Relaxed structures: HfSi

Hydrostatic pressure was applied to HfSi. The atoms and the lattice relaxed at each pressure.

HfSi (P63/mmc), relaxed in PBE (Quantum ESPRESSO):
{"group": "P6_3/mmc", "cell": {"a": 3.741, "c": 6.65}, "sites": [["Hf", "2a", 0, 0, 0], ["Si", "2d", "1/3", "2/3", 0.75]]}

HfSi (P63/mmc), at 1.5 GPa, relaxed in PBE (Quantum ESPRESSO):
{"group": "P6_3/mmc", "cell": {"a": 3.718, "c": 6.643}, "sites": [["Hf", "2a", 0, 0, 0], ["Si", "2d", "1/3", "2/3", 0.75]]}

HfSi (P63/mmc), at 3 GPa, relaxed in PBE (Quantum ESPRESSO):
{"group": "P6_3/mmc", "cell": {"a": 3.696, "c": 6.636}, "sites": [["Hf", "2a", 0, 0, 0], ["Si", "2d", "1/3", "2/3", 0.75]]}

HfSi (P63/mmc), at 4.5 GPa, relaxed in PBE (Quantum ESPRESSO):
{"group": "P6_3/mmc", "cell": {"a": 3.675, "c": 6.631}, "sites": [["Hf", "2a", 0, 0, 0], ["Si", "2d", "1/3", "2/3", 0.75]]}

HfSi (P63/mmc), at 6 GPa, relaxed in PBE (Quantum ESPRESSO):
{"group": "P6_3/mmc", "cell": {"a": 3.655, "c": 6.627}, "sites": [["Hf", "2a", 0, 0, 0], ["Si", "2d", "1/3", "2/3", 0.75]]}
